Relaxed structures: ZrCo6Si6

In ZrCo6Si6, a fraction x of the Co atoms was replaced by Ni. Every composition used one cell of 13 atoms with 6 of these sites, and the atoms and the lattice relaxed.

ZrNi6Si6 (P6/mmm), relaxed in PBEsol (VASP):
{"group": "P6/mmm", "cell": {"a": 4.896, "c": 7.532}, "sites": [["Ni", "6i", 0, 0.5, 0.2509], ["Si", "2c", "1/3", "2/3", 0], ["Si", "2d", "1/3", "2/3", 0.5], ["Si", "2e", 0, 0, 0.3443], ["Zr", "1a", 0, 0, 0]]}
